Relaxed structures: MgPb2S3

In MgPb2S3, one S atom in 12 (next to 3 Mg and 3 Pb) was replaced by P, Se or Sb. All runs used one cell of 24 atoms, in which the atoms and the lattice relaxed.

MgPb2S3 (P-3m1), relaxed in SG4 (VASP):
{"group": "P-3m1", "cell": {"a": 3.978, "c": 9.958}, "sites": [["Mg", "1a", 0, 0, 0], ["Pb", "2d", "1/3", "2/3", 0.6791], ["S", "1b", 0, 0, 0.5], ["S", "2d", "1/3", "2/3", 0.1363]]}

MgPb2S3 (P-3m1), relaxed in LDA (VASP):
{"group": "P-3m1", "cell": {"a": 3.959, "c": 9.893}, "sites": [["Mg", "1a", 0, 0, 0], ["Pb", "2d", "1/3", "2/3", 0.6791], ["S", "1b", 0, 0, 0.5], ["S", "2d", "1/3", "2/3", 0.1362]]}

MgPb2S3 (P-3m1), relaxed in r2SCAN+rVV10 (our DFT code):
{"group": "P-3m1", "cell": {"a": 4.002, "c": 10.065}, "sites": [["Mg", "1a", 0, 0, 0], ["Pb", "2d", "1/3", "2/3", 0.3211], ["S", "1b", 0, 0, 0.5], ["S", "2d", "1/3", "2/3", 0.8635]]}

P substituting for S (next to 3 Mg and 3 Pb) in MgPb2S3 (P-3m1), 1 in 12, relaxed in r2SCAN (our DFT code):
{"group": "P3m1", "cell": {"a": 8.02, "c": 10.135}, "sites": [["Mg", "1b", "1/3", "2/3", 0.002], ["Mg", "3d", 0.338, 0.169, 0.0027], ["P", "1a", 0, 0, 0.8557], ["Pb", "1a", 0, 0, 0.3196], ["Pb", "1c", "2/3", "1/3", 0.6733], ["Pb", "3d", 0.0025, 0.5012, 0.3257], ["Pb", "3d", 0.1624, 0.3248, 0.6899], ["S", "1b", "1/3", "2/3", 0.4882], ["S", "1c", "2/3", "1/3", 0.1281], ["S", "3d", 0.0029, 0.5015, 0.8609], ["S", "3d", 0.1659, 0.3317, 0.1334], ["S", "3d", 0.3336, 0.1668, 0.4984]]}

P substituting for S (next to 3 Mg and 3 Pb) in MgPb2S3 (P-3m1), 1 in 12, relaxed in PBEsol (our DFT code):
{"group": "P3m1", "cell": {"a": 7.963, "c": 9.981}, "sites": [["Mg", "1b", "1/3", "2/3", 0.0011], ["Mg", "3d", 0.3374, 0.1687, 0.001], ["P", "1a", 0, 0, 0.8581], ["Pb", "1a", 0, 0, 0.32], ["Pb", "1c", "2/3", "1/3", 0.6751], ["Pb", "3d", 0.003, 0.5015, 0.3247], ["Pb", "3d", 0.1623, 0.3246, 0.6873], ["S", "1b", "1/3", "2/3", 0.493], ["S", "1c", "2/3", "1/3", 0.131], ["S", "3d", 0.0021, 0.501, 0.8609], ["S", "3d", 0.1663, 0.3327, 0.1345], ["S", "3d", 0.3329, 0.1664, 0.4988]]}

P substituting for S (next to 3 Mg and 3 Pb) in MgPb2S3 (P-3m1), 1 in 12, relaxed in SG4 (VASP):
{"group": "P3m1", "cell": {"a": 7.932, "c": 9.963}, "sites": [["Mg", "1b", "1/3", "2/3", 0.0008], ["Mg", "3d", 0.3372, 0.1686, 0.0004], ["P", "1a", 0, 0, 0.8591], ["Pb", "1a", 0, 0, 0.3197], ["Pb", "1c", "2/3", "1/3", 0.6754], ["Pb", "3d", 0.0031, 0.5015, 0.3241], ["Pb", "3d", 0.1623, 0.3246, 0.6873], ["S", "1b", "1/3", "2/3", 0.494], ["S", "1c", "2/3", "1/3", 0.1312], ["S", "3d", 0.0021, 0.501, 0.8618], ["S", "3d", 0.1663, 0.3327, 0.1341], ["S", "3d", 0.3329, 0.1664, 0.499]]}

P substituting for S (next to 3 Mg and 3 Pb) in MgPb2S3 (P-3m1), 1 in 12, relaxed in LDA (VASP):
{"group": "P3m1", "cell": {"a": 7.898, "c": 9.899}, "sites": [["Mg", "1b", "1/3", "2/3", 0.0005], ["Mg", "3d", 0.3374, 0.1687, 0.0004], ["P", "1a", 0, 0, 0.8599], ["Pb", "1a", 0, 0, 0.3197], ["Pb", "1c", "2/3", "1/3", 0.6759], ["Pb", "3d", 0.0029, 0.5014, 0.3238], ["Pb", "3d", 0.1627, 0.3254, 0.6863], ["S", "1b", "1/3", "2/3", 0.4948], ["S", "1c", "2/3", "1/3", 0.1316], ["S", "3d", 0.0018, 0.5009, 0.8621], ["S", "3d", 0.1665, 0.3329, 0.1343], ["S", "3d", 0.3329, 0.1664, 0.4991]]}

P substituting for S (next to 3 Mg and 3 Pb) in MgPb2S3 (P-3m1), 1 in 12, relaxed in r2SCAN+rVV10 (our DFT code):
{"group": "P3m1", "cell": {"a": 7.978, "c": 10.091}, "sites": [["Mg", "1b", "1/3", "2/3", 0.0017], ["Mg", "3d", 0.3373, 0.1687, 0.0019], ["P", "1a", 0, 0, 0.856], ["Pb", "1a", 0, 0, 0.32], ["Pb", "1c", "2/3", "1/3", 0.6745], ["Pb", "3d", 0.0023, 0.5012, 0.325], ["Pb", "3d", 0.1626, 0.3251, 0.6887], ["S", "1b", "1/3", "2/3", 0.4897], ["S", "1c", "2/3", "1/3", 0.1292], ["S", "3d", 0.0024, 0.5012, 0.8613], ["S", "3d", 0.1661, 0.3322, 0.1339], ["S", "3d", 0.3332, 0.1666, 0.4988]]}

P substituting for S (next to 3 Mg and 3 Pb) in MgPb2S3 (P-3m1), 1 in 12, relaxed in HSE06 (our DFT code):
{"group": "P3m1", "cell": {"a": 8.005, "c": 10.114}, "sites": [["Mg", "1b", "1/3", "2/3", 0.0014], ["Mg", "3d", 0.3385, 0.1692, 0.0031], ["P", "1a", 0, 0, 0.856], ["Pb", "1a", 0, 0, 0.3182], ["Pb", "1c", "2/3", "1/3", 0.6737], ["Pb", "3d", 0.0031, 0.5016, 0.3257], ["Pb", "3d", 0.162, 0.3239, 0.6901], ["S", "1b", "1/3", "2/3", 0.4883], ["S", "1c", "2/3", "1/3", 0.1286], ["S", "3d", 0.0038, 0.5019, 0.8603], ["S", "3d", 0.1657, 0.3314, 0.1339], ["S", "3d", 0.3348, 0.1674, 0.4981]]}

Se substituting for S (next to 3 Mg and 3 Pb) in MgPb2S3 (P-3m1), 1 in 12, relaxed in r2SCAN (our DFT code):
{"group": "P3m1", "cell": {"a": 8.071, "c": 10.14}, "sites": [["Mg", "1b", "1/3", "2/3", 0.9998], ["Mg", "3d", 0.3448, 0.1724, 0.0021], ["Pb", "1a", 0, 0, 0.3202], ["Pb", "1c", "2/3", "1/3", 0.6793], ["Pb", "3d", 0.0015, 0.5007, 0.3215], ["Pb", "3d", 0.1681, 0.3361, 0.676], ["S", "1b", "1/3", "2/3", 0.4917], ["S", "1c", "2/3", "1/3", 0.1362], ["S", "3d", 0.167, 0.334, 0.1383], ["S", "3d", 0.3326, 0.1663, 0.5016], ["S", "3d", 0.5, 0.0001, 0.8644], ["Se", "1a", 0, 0, 0.8609]]}

Se substituting for S (next to 3 Mg and 3 Pb) in MgPb2S3 (P-3m1), 1 in 12, relaxed in PBEsol (our DFT code):
{"group": "P3m1", "cell": {"a": 8.013, "c": 10.005}, "sites": [["Mg", "1b", "1/3", "2/3", 0], ["Mg", "3d", 0.3439, 0.172, 0.0026], ["Pb", "1a", 0, 0, 0.3207], ["Pb", "1c", "2/3", "1/3", 0.679], ["Pb", "3d", 0.0015, 0.5007, 0.3219], ["Pb", "3d", 0.1682, 0.3365, 0.6758], ["S", "1b", "1/3", "2/3", 0.4933], ["S", "1c", "2/3", "1/3", 0.1378], ["S", "3d", 0.1669, 0.3338, 0.138], ["S", "3d", 0.3329, 0.1664, 0.5008], ["S", "3d", 0.5, 0, 0.8634], ["Se", "1a", 0, 0, 0.8614]]}

Se substituting for S (next to 3 Mg and 3 Pb) in MgPb2S3 (P-3m1), 1 in 12, relaxed in SG4 (VASP):
{"group": "P3m1", "cell": {"a": 7.986, "c": 9.99}, "sites": [["Mg", "1b", "1/3", "2/3", 0.0002], ["Mg", "3d", 0.3438, 0.1719, 0.0027], ["Pb", "1a", 0, 0, 0.3208], ["Pb", "1c", "2/3", "1/3", 0.6799], ["Pb", "3d", 0.0014, 0.5007, 0.3214], ["Pb", "3d", 0.1684, 0.3368, 0.676], ["S", "1b", "1/3", "2/3", 0.4931], ["S", "1c", "2/3", "1/3", 0.1375], ["S", "3d", 0.1668, 0.3337, 0.1373], ["S", "3d", 0.333, 0.1665, 0.5008], ["S", "3d", 0.5, 0, 0.8641], ["Se", "1a", 0, 0, 0.8619]]}

Se substituting for S (next to 3 Mg and 3 Pb) in MgPb2S3 (P-3m1), 1 in 12, relaxed in LDA (VASP):
{"group": "P3m1", "cell": {"a": 7.946, "c": 9.927}, "sites": [["Mg", "1b", "1/3", "2/3", 0.0001], ["Mg", "3d", 0.3434, 0.1717, 0.0027], ["Pb", "1a", 0, 0, 0.3208], ["Pb", "1c", "2/3", "1/3", 0.6796], ["Pb", "3d", 0.0011, 0.5006, 0.3214], ["Pb", "3d", 0.1684, 0.3369, 0.6761], ["S", "1b", "1/3", "2/3", 0.4937], ["S", "1c", "2/3", "1/3", 0.1374], ["S", "3d", 0.1669, 0.3337, 0.1373], ["S", "3d", 0.333, 0.1665, 0.5006], ["S", "3d", 0.5, 0, 0.864], ["Se", "1a", 0, 0, 0.8622]]}

Se substituting for S (next to 3 Mg and 3 Pb) in MgPb2S3 (P-3m1), 1 in 12, relaxed in r2SCAN+rVV10 (our DFT code):
{"group": "P3m1", "cell": {"a": 8.033, "c": 10.098}, "sites": [["Mg", "1b", "1/3", "2/3", 0.0001], ["Mg", "3d", 0.344, 0.172, 0.0024], ["Pb", "1a", 0, 0, 0.3206], ["Pb", "1c", "2/3", "1/3", 0.6798], ["Pb", "3d", 0.0011, 0.5006, 0.3215], ["Pb", "3d", 0.1683, 0.3366, 0.6759], ["S", "1b", "1/3", "2/3", 0.4918], ["S", "1c", "2/3", "1/3", 0.1367], ["S", "3d", 0.1669, 0.3338, 0.138], ["S", "3d", 0.3327, 0.1664, 0.5012], ["S", "3d", 0.5001, 0.0001, 0.8643], ["Se", "1a", 0, 0, 0.8608]]}

Se substituting for S (next to 3 Mg and 3 Pb) in MgPb2S3 (P-3m1), 1 in 12, relaxed in HSE06 (our DFT code):
{"group": "P3m1", "cell": {"a": 8.073, "c": 10.097}, "sites": [["Mg", "1b", "1/3", "2/3", 0.9997], ["Mg", "3d", 0.3458, 0.1729, 0.002], ["Pb", "1a", 0, 0, 0.3197], ["Pb", "1c", "2/3", "1/3", 0.6793], ["Pb", "3d", 0.0021, 0.501, 0.3212], ["Pb", "3d", 0.1677, 0.3354, 0.6761], ["S", "1b", "1/3", "2/3", 0.4919], ["S", "1c", "2/3", "1/3", 0.1367], ["S", "3d", 0.1671, 0.3342, 0.1387], ["S", "3d", 0.3324, 0.1662, 0.5016], ["S", "3d", 0.5001, 0.0001, 0.8641], ["Se", "1a", 0, 0, 0.8616]]}

Sb substituting for S (next to 3 Mg and 3 Pb) in MgPb2S3 (P-3m1), 1 in 12, relaxed in r2SCAN (our DFT code):
{"group": "P3m1", "cell": {"a": 8.129, "c": 10.145}, "sites": [["Mg", "1b", "1/3", "2/3", 0.0007], ["Mg", "3d", 0.3607, 0.1803, 0.0032], ["Pb", "1a", 0, 0, 0.3171], ["Pb", "1c", "2/3", "1/3", 0.6714], ["Pb", "3d", 0.0052, 0.5026, 0.3248], ["Pb", "3d", 0.1673, 0.3346, 0.6802], ["S", "1b", "1/3", "2/3", 0.486], ["S", "1c", "2/3", "1/3", 0.1353], ["S", "3d", 0.0027, 0.5014, 0.8619], ["S", "3d", 0.1675, 0.3351, 0.1387], ["S", "3d", 0.3332, 0.1666, 0.4994], ["Sb", "1a", 0, 0, 0.8651]]}

Sb substituting for S (next to 3 Mg and 3 Pb) in MgPb2S3 (P-3m1), 1 in 12, relaxed in PBEsol (our DFT code):
{"group": "P3m1", "cell": {"a": 8.069, "c": 9.997}, "sites": [["Mg", "1b", "1/3", "2/3", 0.0007], ["Mg", "3d", 0.3607, 0.1804, 0.0038], ["Pb", "1a", 0, 0, 0.3181], ["Pb", "1c", "2/3", "1/3", 0.6735], ["Pb", "3d", 0.0063, 0.5031, 0.3249], ["Pb", "3d", 0.1669, 0.3338, 0.6787], ["S", "1b", "1/3", "2/3", 0.4908], ["S", "1c", "2/3", "1/3", 0.1395], ["S", "3d", 0.0017, 0.5009, 0.8603], ["S", "3d", 0.1675, 0.3351, 0.1374], ["S", "3d", 0.3326, 0.1663, 0.4979], ["Sb", "1a", 0, 0, 0.8681]]}

Sb substituting for S (next to 3 Mg and 3 Pb) in MgPb2S3 (P-3m1), 1 in 12, relaxed in SG4 (VASP):
{"group": "P3m1", "cell": {"a": 8.043, "c": 9.973}, "sites": [["Mg", "1b", "1/3", "2/3", 0.0004], ["Mg", "3d", 0.3615, 0.1808, 0.0035], ["Pb", "1a", 0, 0, 0.3175], ["Pb", "1c", "2/3", "1/3", 0.674], ["Pb", "3d", 0.0066, 0.5033, 0.3244], ["Pb", "3d", 0.1669, 0.3338, 0.6786], ["S", "1b", "1/3", "2/3", 0.4916], ["S", "1c", "2/3", "1/3", 0.1401], ["S", "3d", 0.0018, 0.5009, 0.861], ["S", "3d", 0.1675, 0.3349, 0.1367], ["S", "3d", 0.3325, 0.1662, 0.4981], ["Sb", "1a", 0, 0, 0.8692]]}

Sb substituting for S (next to 3 Mg and 3 Pb) in MgPb2S3 (P-3m1), 1 in 12, relaxed in LDA (VASP):
{"group": "P3m1", "cell": {"a": 7.999, "c": 9.918}, "sites": [["Mg", "1b", "1/3", "2/3", 0.0004], ["Mg", "3d", 0.3607, 0.1804, 0.0036], ["Pb", "1a", 0, 0, 0.3177], ["Pb", "1c", "2/3", "1/3", 0.6743], ["Pb", "3d", 0.0059, 0.5029, 0.3242], ["Pb", "3d", 0.1671, 0.3343, 0.6782], ["S", "1b", "1/3", "2/3", 0.4918], ["S", "1c", "2/3", "1/3", 0.1398], ["S", "3d", 0.0015, 0.5008, 0.8612], ["S", "3d", 0.1676, 0.3352, 0.137], ["S", "3d", 0.3325, 0.1662, 0.4982], ["Sb", "1a", 0, 0, 0.8687]]}

Sb substituting for S (next to 3 Mg and 3 Pb) in MgPb2S3 (P-3m1), 1 in 12, relaxed in r2SCAN+rVV10 (our DFT code):
{"group": "P3m1", "cell": {"a": 8.084, "c": 10.108}, "sites": [["Mg", "1b", "1/3", "2/3", 0.0008], ["Mg", "3d", 0.3591, 0.1795, 0.004], ["Pb", "1a", 0, 0, 0.318], ["Pb", "1c", "2/3", "1/3", 0.6734], ["Pb", "3d", 0.0046, 0.5023, 0.3247], ["Pb", "3d", 0.1677, 0.3353, 0.6795], ["S", "1b", "1/3", "2/3", 0.4863], ["S", "1c", "2/3", "1/3", 0.1361], ["S", "3d", 0.0022, 0.5011, 0.8618], ["S", "3d", 0.1674, 0.3348, 0.138], ["S", "3d", 0.333, 0.1665, 0.4992], ["Sb", "1a", 0, 0, 0.8639]]}

Sb substituting for S (next to 3 Mg and 3 Pb) in MgPb2S3 (P-3m1), 1 in 12, relaxed in HSE06 (our DFT code):
{"group": "P3m1", "cell": {"a": 8.122, "c": 10.113}, "sites": [["Mg", "1b", "1/3", "2/3", 0.9998], ["Mg", "3d", 0.3625, 0.1812, 0.0026], ["Pb", "1a", 0, 0, 0.3151], ["Pb", "1c", "2/3", "1/3", 0.6696], ["Pb", "3d", 0.0069, 0.5035, 0.3246], ["Pb", "3d", 0.1664, 0.3329, 0.6807], ["S", "1b", "1/3", "2/3", 0.4877], ["S", "1c", "2/3", "1/3", 0.1357], ["S", "3d", 0.0045, 0.5023, 0.8613], ["S", "3d", 0.1675, 0.3349, 0.1394], ["S", "3d", 0.3344, 0.1672, 0.4994], ["Sb", "1a", 0, 0, 0.8679]]}
